SnSi5Ge3C3 (Pm)

This crystal was modelled from SnSi5Ge6 (Pm; itself made from SiGe by substitution) by replacing 50% of the Ge by C in an ordered pattern.

How was it computed?
The geometry is from PBEsol (our DFT code, 420 eV cutoff) under symmetry constraints. Single-point runs followed with LAK (VASP). Values from the machine-learned potential PET-MAD-S 1.6 follow a separate relaxation.

Computing times, on virtual CPUs of a shared Intel Xeon (Granite Rapids) server
Method | k-points | One run
PBEsol (our DFT code) | 5×8×3 | 93 s on 1 CPU
LAK (VASP) | 5×8×3 | not given
PET-MAD-S 1.6 | n/a | under 1 s on 1 CPU
One run is the wall time to compute the 12-atom cell from scratch, at fixed geometry with those k-points, plus any analysis of its bands, orbitals and charges, which differs between methods.

An atom moved by 1.0 Å as the cell relaxed, so its bonds may not be those that it was built with. The cell's proportions changed by 30% as it relaxed. The density of states is a broadened average over interpolated bands, and can be 20% or more from the value at the Fermi level itself. The formation energy's elemental references include diamond-cubic C.

Where are the atoms?
The crystal is monoclinic (Pm). Its primitive cell in extended XYZ format, in Å:
12
Lattice="6.0915 0 -0.8359 0 3.5881 0 -1.1127 0 9.0537" pbc="T T T"
Si 0 0 0.15
Si 2.622 1.794 8.336
Si 2.996 0 5.738
Si 4.862 1.794 1.304
Si 1.354 0 3.08
Ge 0.231 1.794 8.464
Ge 3.915 1.794 4.614
Ge 2.781 1.794 2.509
C 3.189 0 7.612
C 5.808 0 1.256
C 1.262 0 4.988
Sn 0.296 1.794 5.783

What is known of its stability?
At 0 K, PBEsol finds no imaginary vibration at the zone centre. In PBEsol it is unstable against its elements.

What does the calculation predict?
Property | PBEsol | PET-MAD-S 1.6 | LAK
Formation energy (eV/atom) | 0.267 | 0.296 | n/a
Volume per atom (Å³) | 16.21 | 16.36 | n/a
Bulk modulus (GPa) | 103 | 105 | n/a
Density of states within 0.4 eV of E_F (states/eV per atom) | 0.10 | n/a | 0.06
Shear modulus (GPa) | 61 | 63 | n/a

It has no band gap in PBEsol, and the states at the Fermi level are mainly Si p and Ge p.